Relaxed structures: GeO2

In GeO2, one O atom in 18 was replaced by H, N or F. All runs used one cell of 27 atoms, in which the atoms and the lattice relaxed.

H substituting for O in GeO2 (P3121), 1 in 18, spin-polarized, relaxed in PBEsol:
27
Lattice="-5.1248 0.0371 5.6491 2.6722 -4.255 5.7179 2.6062 4.2141 5.7165" pbc="T T T"
O -1.866 0.401 3.356
Ge 1.376 -2.336 3.803
O 0.565 1.611 4.309
O 0.45 -1.614 5.128
Ge -1.166 -1.938 5.706
Ge 1.451 2.307 5.664
O -1.81 -0.379 6.187
O 1.354 1.233 7.05
O -3.692 1.454 7.15
Ge 2.453 -0.045 7.543
Ge -2.78 0.03 7.594
O 1.469 -1.435 7.98
O -3.89 -1.264 8.012
O -1.129 2.837 8.054
O -1.766 0.296 9.02
O 3.283 0.328 9.05
Ge 1.595 -2.332 9.491
Ge -1.097 1.851 9.513
H -2.239 -2.401 10.083
O 0.52 1.549 10.11
O 0.782 -1.536 10.837
O -2.038 2.667 10.758
Ge -0.904 -1.865 11.346
O 3.551 -0.375 11.93
O -1.546 -0.28 11.872
O 1.421 1.26 12.871
Ge 2.524 -0.038 13.318

H substituting for O in GeO2 (P3121), 1 in 18, spin-polarized, relaxed in r2SCAN+D3(BJ):
27
Lattice="-5.081 0.0208 5.6009 2.669 -4.2222 5.699 2.6073 4.1568 5.677" pbc="T T T"
O -1.844 0.385 3.335
Ge 1.369 -2.328 3.777
O 0.589 1.586 4.278
O 0.47 -1.613 5.106
Ge 1.466 2.279 5.626
Ge -1.14 -1.925 5.675
O -1.794 -0.383 6.15
O 1.35 1.207 6.999
O -3.64 1.447 7.115
Ge 2.431 -0.067 7.494
Ge -2.756 0.018 7.55
O 1.467 -1.448 7.947
O -3.867 -1.26 7.966
O -1.095 2.788 8.006
O -1.727 0.262 8.953
O 3.266 0.301 8.985
Ge -1.049 1.799 9.448
Ge 1.624 -2.334 9.45
H -2.252 -2.465 9.918
O 0.557 1.509 10.045
O -1.986 2.606 10.687
O 0.839 -1.533 10.799
Ge -0.84 -1.87 11.287
O -1.524 -0.307 11.785
O 3.565 -0.383 11.873
O 1.441 1.226 12.794
Ge 2.538 -0.058 13.25

N substituting for O in GeO2 (P3121), 1 in 18, spin-polarized, relaxed in PBEsol:
27
Lattice="-5.0309 -0.0005 5.6665 2.5415 -4.2696 5.6897 2.5545 4.2914 5.7005" pbc="T T T"
O -1.711 0.358 3.288
Ge 1.391 -2.367 3.792
O 0.547 1.684 4.302
O 0.52 -1.656 5.153
Ge -1.13 -1.92 5.676
Ge 1.386 2.375 5.684
O -1.752 -0.351 6.162
O 1.241 1.325 7.087
O -3.759 1.353 7.095
Ge -2.732 0.016 7.574
Ge 2.299 0.016 7.575
O -3.768 -1.318 8.046
O 1.276 -1.331 8.038
O -1.228 2.961 8.078
O -1.737 0.366 8.988
O 3.229 0.392 9.016
Ge 1.432 -2.339 9.474
Ge -1.107 1.929 9.498
N -1.91 -2.752 9.946
O 0.54 1.661 10.032
O 0.58 -1.613 10.834
O -1.985 2.639 10.847
Ge -1.081 -1.894 11.348
O -1.687 -0.324 11.868
O 3.312 -0.332 11.877
O 1.303 1.364 12.82
Ge 2.342 0.034 13.304

N substituting for O in GeO2 (P3121), 1 in 18, spin-polarized, relaxed in r2SCAN+D3(BJ):
27
Lattice="-4.9931 0.0057 5.6337 2.5271 -4.234 5.6562 2.53 4.2503 5.6675" pbc="T T T"
O -1.706 0.347 3.266
Ge 1.379 -2.351 3.771
O 0.547 1.665 4.282
O 0.521 -1.63 5.119
Ge -1.117 -1.891 5.641
Ge 1.383 2.361 5.649
O -1.745 -0.339 6.129
O 1.227 1.317 7.042
O -3.736 1.353 7.055
Ge -2.726 0.019 7.53
Ge 2.269 0.014 7.534
O -3.749 -1.309 7.998
O 1.262 -1.329 7.996
O -1.224 2.925 8.027
O -1.727 0.35 8.932
O 3.197 0.378 8.965
Ge 1.429 -2.331 9.421
Ge -1.094 1.9 9.439
N -1.892 -2.711 9.899
O 0.541 1.646 9.972
O 0.59 -1.597 10.771
O -1.962 2.614 10.777
Ge -1.058 -1.859 11.291
O -1.673 -0.306 11.808
O 3.299 -0.323 11.811
O 1.288 1.349 12.734
Ge 2.317 0.029 13.22

F substituting for O in GeO2 (P3121), 1 in 18, relaxed in PBEsol:
27
Lattice="-5.0766 0.0394 5.751 2.5458 -4.3516 5.7277 2.4912 4.3361 5.7398" pbc="T T T"
O -1.828 0.403 3.355
Ge 1.192 -2.376 3.785
O 0.533 1.702 4.308
O 0.497 -1.686 5.239
Ge 1.363 2.387 5.711
Ge -1.169 -1.952 5.795
O -1.76 -0.379 6.309
O 1.207 1.305 7.1
O -3.806 1.365 7.179
Ge 2.239 -0.028 7.594
Ge -2.768 0.028 7.695
O 1.243 -1.404 8.051
O -3.855 -1.298 8.125
O -1.304 2.98 8.135
O -1.795 0.391 9.12
O 3.161 0.353 9.071
Ge 1.423 -2.392 9.506
Ge -1.181 1.976 9.591
F -2.104 -2.569 10.133
O 0.482 1.749 10.117
O 0.603 -1.608 10.874
O -2.056 2.707 10.937
Ge -0.98 -1.846 11.595
O 3.308 -0.401 11.988
O -1.722 -0.306 12.001
O 1.204 1.28 12.905
Ge 2.283 -0.033 13.374

F substituting for O in GeO2 (P3121), 1 in 18, relaxed in r2SCAN+D3(BJ):
27
Lattice="-4.9113 0.1089 5.6619 2.589 -4.2198 5.6967 2.5488 4.3674 5.8255" pbc="T T T"
O -1.724 0.438 3.323
Ge 1.265 -2.376 3.719
O 0.569 1.798 4.334
O 0.642 -1.607 5.148
Ge -1.019 -1.81 5.712
Ge 1.372 2.462 5.738
O -1.557 -0.243 6.252
O 1.186 1.366 7.091
O -3.54 1.515 7.216
Ge 2.27 0.118 7.63
Ge -2.535 0.169 7.646
O 1.334 -1.298 8.02
O -3.578 -1.192 8.029
O -1.117 3.067 8.184
O -1.569 0.479 9.089
O 2.983 0.529 9.174
Ge 1.506 -2.228 9.5
Ge -0.988 2.057 9.607
F -2.044 -2.883 9.709
O 0.655 1.913 10.168
O 0.722 -1.463 10.86
O -1.875 2.766 10.929
Ge -0.939 -1.623 11.488
O 3.46 -0.192 12.019
O -1.351 -0.006 12.14
O 1.429 1.496 12.915
Ge 2.473 0.194 13.414
